Computed properties of Ta3NbW2Ru2 (Pmm2)

The starting structure is that of TaRu (P4/mmm), with 1/4 of the Ta replaced by Nb and 1/2 of the Ru replaced by W in one ordered arrangement.

Our DFT code relaxed the cell in r2SCAN, with our DFT code's soft PAW datasets, plane waves to 500 eV, Gaussian smearing of 0.1 eV. A copy was also relaxed with PBEsol (our DFT code).

Computing times, on virtual CPUs of a shared AMD EPYC server
Method | k-points | One run
r2SCAN (our DFT code) | 12×6×6 | 2 min on 1 CPU
PBEsol (our DFT code) | 12×6×6 | 74 s on 1 CPU
OFR2 (VASP) | 12×6×6 | not given
r2SCAN+rVV10 (VASP) | 12×6×6 | not given
HSE06 (our DFT code) | 10×5×5 | 1.7 min on 6 CPUs
HISS+SOC (our DFT code) | 10×5×5 | 4.2 min on 16 CPUs
One run is the wall time to compute the 8-atom cell from scratch, at fixed geometry with those k-points, plus any analysis of its bands, orbitals and charges, which differs between methods.

The resistivity is only the part that phonons cause in a perfect, ordered crystal, by the Boltzmann equation with harmonic phonons and no thermal expansion. In tests, half of 74 compounds measured 1.1 to 2 times r2SCAN's value, or 1.2 to 2.1 times PBEsol's, in part from their defects. A quarter measured more, carbides often several times as much, and a few about a third less than was computed. Spin-orbit coupling is left out, and can matter with Ta or W: in tests with Ta, W, Re, Ir and Pt, leaving it out put the resistivity 4 to 36% low. The mean over directions is the inverse of the mean conductivity, and is near a polycrystal's value.

The crystal is orthorhombic (Pmm2). Its primitive cell in POSCAR format:
Ta3NbW2Ru2
1.0
3.1903 0 0
0 6.3817 0
0 0 6.3974
Nb Ru Ta W
1 2 3 2
Direct
0.5 0 0.7471
0 0.7487 0.0009
0 0.2513 0.0009
0.5 0 0.2493
0.5 0.5 0.2517
0.5 0.5 0.7497
0 0.7503 0.5002
0 0.2497 0.5002

Property | r2SCAN | PBEsol
Formation energy (eV/atom) | −0.298 | −0.248
Volume per atom (Å³) | 16.28 | 16.01
Resistivity from phonons at 300 K (mean over directions), in μΩ cm | 13.3 | 15.4
Bulk modulus (GPa) | n/a | 266

It has no band gap in r2SCAN, and the states at the Fermi level are mainly Ru d, W d and Ta d. It has none in HSE06 or HISS+SOC either.

At 0 K, r2SCAN finds no imaginary vibration in a supercell of 128 atoms.